Relaxed structures: MnRhP

Films of MnRhP with (001) faces were cut to different thicknesses. Each has the bulk's composition, and bare surfaces. Indices refer to the conventional cell of the ordered crystal (Pnma). The in-plane lattice was held at the bulk's, and all atoms relaxed.

The (001) surface of MnRhP (Pnma), 3.5 Å film, spin-polarized, relaxed in PBEsol:
6
Lattice="6.0645 0 0 0 3.5858 0 0 0 15.3049" pbc="T T F"
Mn 2.897 2.689 6.593
P 4.662 0.896 6.767
Rh 0.947 0.896 7.257
Rh 5.117 2.689 8.048
P 1.403 2.689 8.538
Mn 3.167 0.896 8.712

The (001) surface of MnRhP (Pnma), 3.5 Å film, spin-polarized, relaxed in r2SCAN:
6
Lattice="6.1931 0 0 0 3.656 0 0 0 15.3049" pbc="T T F"
Mn 2.921 2.742 6.557
P 4.824 0.914 6.729
Rh 0.965 0.914 7.33
Rh 5.228 2.742 7.975
P 1.369 2.742 8.576
Mn 3.273 0.914 8.748

The (001) surface of MnRhP (Pnma), 7.0 Å film, spin-polarized, relaxed in PBEsol:
12
Lattice="6.0645 0 0 0 3.5858 0 0 0 18.8122" pbc="T T F"
Mn 2.951 2.689 6.632
P 4.54 0.896 6.79
Rh 0.91 0.896 7.209
Rh 5.141 2.689 8.193
P 1.44 2.689 8.477
Mn 3.212 0.896 8.852
Mn 0.179 0.896 9.96
P 4.472 2.689 10.335
Rh 2.109 2.689 10.619
Rh 3.942 0.896 11.604
P 1.508 0.896 12.022
Mn 5.983 2.689 12.18

The (001) surface of MnRhP (Pnma), 7.0 Å film, spin-polarized, relaxed in r2SCAN:
12
Lattice="6.1931 0 0 0 3.656 0 0 0 18.8122" pbc="T T F"
Mn 3.007 2.742 6.535
P 4.72 0.914 6.729
Rh 0.941 0.914 7.239
Rh 5.225 2.742 8.201
P 1.415 2.742 8.462
Mn 3.272 0.914 8.821
Mn 0.175 0.914 9.991
P 4.511 2.742 10.351
Rh 2.128 2.742 10.611
Rh 4.037 0.914 11.573
P 1.623 0.914 12.083
Mn 6.104 2.742 12.277

The (001) surface of MnRhP (Pnma), 10.5 Å film, spin-polarized, relaxed in PBEsol:
18
Lattice="6.0645 0 0 0 3.5858 0 0 0 22.3196" pbc="T T F"
Mn 2.998 2.689 6.616
P 4.607 0.896 6.777
Rh 0.992 0.896 7.232
Rh 5.206 2.689 8.16
P 1.49 2.689 8.488
Mn 3.294 0.896 8.861
Mn 0.142 0.896 10.034
P 4.54 2.689 10.314
Rh 2.15 2.689 10.634
Rh 3.914 0.896 11.686
P 1.524 0.896 12.006
Mn 5.922 2.689 12.286
Mn 2.77 2.689 13.458
P 4.574 0.896 13.831
Rh 0.858 0.896 14.16
Rh 5.073 2.689 15.088
P 1.457 2.689 15.543
Mn 3.066 0.896 15.704

The (001) surface of MnRhP (Pnma), 10.5 Å film, spin-polarized, relaxed in r2SCAN:
18
Lattice="6.1931 0 0 0 3.656 0 0 0 22.3196" pbc="T T F"
Mn 3.058 2.742 6.528
P 4.775 0.914 6.7
Rh 1.005 0.914 7.237
Rh 5.296 2.742 8.142
P 1.487 2.742 8.447
Mn 3.353 0.914 8.82
Mn 0.164 0.914 10.001
P 4.579 2.742 10.296
Rh 2.166 2.742 10.633
Rh 4.027 0.914 11.686
P 1.614 0.914 12.023
Mn 6.029 2.742 12.318
Mn 2.84 2.742 13.499
P 4.706 0.914 13.873
Rh 0.898 0.914 14.177
Rh 5.188 2.742 15.083
P 1.418 2.742 15.619
Mn 3.135 0.914 15.791

The (001) surface of MnRhP (Pnma), 14.0 Å film, spin-polarized, relaxed in PBEsol:
24
Lattice="6.0645 0 0 0 3.5858 0 0 0 25.827" pbc="T T F"
Mn 2.965 2.689 6.618
P 4.575 0.896 6.773
Rh 0.958 0.896 7.229
Rh 5.169 2.689 8.158
P 1.458 2.689 8.489
Mn 3.257 0.896 8.854
Mn 0.121 0.896 10.023
P 4.505 2.689 10.307
Rh 2.112 2.689 10.636
Rh 3.888 0.896 11.662
P 1.506 0.896 12.003
Mn 5.872 2.689 12.308
Mn 2.84 2.689 13.519
P 4.539 0.896 13.824
Rh 0.856 0.896 14.165
Rh 5.145 2.689 15.191
P 1.473 2.689 15.52
Mn 3.153 0.896 15.804
Mn 0.224 0.896 16.973
P 4.49 2.689 17.338
Rh 2.137 2.689 17.669
Rh 3.99 0.896 18.598
P 1.542 0.896 19.054
Mn 5.997 2.689 19.209

The (001) surface of MnRhP (Pnma), 14.0 Å film, spin-polarized, relaxed in r2SCAN:
24
Lattice="6.1931 0 0 0 3.656 0 0 0 25.827" pbc="T T F"
Mn 3.028 2.742 6.504
P 4.739 0.914 6.675
Rh 0.973 0.914 7.217
Rh 5.267 2.742 8.122
P 1.459 2.742 8.423
Mn 3.319 0.914 8.798
Mn 0.142 0.914 9.975
P 4.548 2.742 10.268
Rh 2.126 2.742 10.616
Rh 3.992 0.914 11.635
P 1.587 0.914 12.004
Mn 5.978 2.742 12.323
Mn 2.881 2.742 13.504
P 4.684 0.914 13.823
Rh 0.896 0.914 14.192
Rh 5.222 2.742 15.211
P 1.452 2.742 15.559
Mn 3.238 0.914 15.852
Mn 0.223 0.914 17.029
P 4.556 2.742 17.404
Rh 2.17 2.742 17.705
Rh 4.069 0.914 18.61
P 1.643 0.914 19.152
Mn 6.124 2.742 19.323
